Relaxed structures: MgPt5P

In MgPt5P, one P atom in 4 was replaced by C, S or As. All runs used one cell of 28 atoms, in which the atoms and the lattice relaxed.

C substituting for P in MgPt5P (P4/mmm), 1 in 4, relaxed in r2SCAN:
28
Lattice="0 7.8847 -0.115 -7.7096 0 0 3.8548 3.8408 6.9018" pbc="T T T"
Pt -5.784 1.964 -0.019
Pt -5.784 3.926 1.907
Pt -3.911 5.971 1.937
Pt 0.052 5.971 1.937
Pt -1.93 7.858 1.911
Pt -3.821 2.039 1.977
Pt -0.038 2.039 1.977
Pt -1.93 4.017 1.961
Pt -5.784 8.06 2.062
P -1.93 1.924 3.408
P -5.784 5.734 3.389
P -1.93 5.892 3.385
C 1.925 9.308 3.686
Pt -4.009 9.748 4.648
Pt 0.15 9.748 4.648
Pt -1.93 3.766 4.84
Pt 1.925 3.889 4.846
Pt -3.8 5.798 4.836
Pt -0.059 5.798 4.836
Pt -1.93 7.868 4.785
Pt 1.925 7.657 4.85
Mg -3.84 7.814 6.829
Mg -0.019 7.814 6.829
Pt -1.93 9.808 6.776
Pt 1.925 9.773 6.805
Mg -3.847 3.852 6.89
Mg -0.012 3.852 6.89
Pt 1.925 5.805 6.871

C substituting for P in MgPt5P (P4/mmm), 1 in 4, relaxed in PBEsol:
28
Lattice="0 7.816 -0.0949 -7.7097 0 0 3.8548 3.824 6.8476" pbc="T T T"
Pt -5.784 1.948 -0.017
Pt -5.784 3.889 1.92
Pt -3.897 5.91 1.932
Pt 0.038 5.91 1.932
Pt -1.93 7.796 1.91
Pt -3.838 2.007 1.972
Pt -0.021 2.007 1.972
Pt -1.93 3.961 1.951
Pt -5.784 7.972 2.063
P -1.93 1.915 3.383
P -5.784 5.738 3.36
P -1.93 5.838 3.374
C 1.925 9.342 3.641
Pt -3.976 9.674 4.646
Pt 0.117 9.674 4.646
Pt -1.93 3.769 4.808
Pt 1.925 3.839 4.781
Pt -3.824 5.762 4.804
Pt -0.035 5.762 4.804
Pt 1.925 7.647 4.816
Pt -1.93 7.791 4.766
Pt -1.93 9.727 6.745
Mg -3.846 3.83 6.836
Mg -0.013 3.83 6.836
Pt 1.925 5.764 6.816
Mg -3.844 7.754 6.788
Mg -0.015 7.754 6.788
Pt 1.925 9.703 6.764

S substituting for P in MgPt5P (P4/mmm), 1 in 4, relaxed in r2SCAN:
{"group": "I4/mmm", "cell": {"a": 7.832, "c": 13.913}, "sites": [["Mg", "8f", 0.25, 0.25, 0.25], ["P", "2a", 0, 0, 0], ["P", "4c", 0, 0.5, 0], ["Pt", "4d", 0, 0.5, 0.25], ["Pt", "4e", 0, 0, 0.2493], ["Pt", "16n", 0, 0.25, 0.1037], ["Pt", "16n", 0, 0.2509, 0.394], ["S", "2b", 0, 0, 0.5]]}

S substituting for P in MgPt5P (P4/mmm), 1 in 4, relaxed in PBEsol:
{"group": "I4/mmm", "cell": {"a": 7.804, "c": 13.815}, "sites": [["Mg", "8f", 0.25, 0.25, 0.25], ["P", "2a", 0, 0, 0], ["P", "4c", 0, 0.5, 0], ["Pt", "4d", 0, 0.5, 0.25], ["Pt", "4e", 0, 0, 0.2495], ["Pt", "16n", 0, 0.2501, 0.1037], ["Pt", "16n", 0, 0.2505, 0.3946], ["S", "2b", 0, 0, 0.5]]}

As substituting for P in MgPt5P (P4/mmm), 1 in 4, relaxed in r2SCAN:
{"group": "I4/mmm", "cell": {"a": 7.844, "c": 13.985}, "sites": [["As", "2b", 0, 0, 0.5], ["Mg", "8f", 0.25, 0.25, 0.25], ["P", "2a", 0, 0, 0], ["P", "4c", 0, 0.5, 0], ["Pt", "4d", 0, 0.5, 0.25], ["Pt", "4e", 0, 0, 0.2497], ["Pt", "16n", 0, 0.2491, 0.1037], ["Pt", "16n", 0, 0.254, 0.393]]}

As substituting for P in MgPt5P (P4/mmm), 1 in 4, relaxed in PBEsol:
{"group": "I4/mmm", "cell": {"a": 7.819, "c": 13.886}, "sites": [["As", "2b", 0, 0, 0.5], ["Mg", "8f", 0.25, 0.25, 0.25], ["P", "2a", 0, 0, 0], ["P", "4c", 0, 0.5, 0], ["Pt", "4d", 0, 0.5, 0.25], ["Pt", "4e", 0, 0, 0.2497], ["Pt", "16n", 0, 0.2492, 0.1036], ["Pt", "16n", 0, 0.254, 0.3932]]}
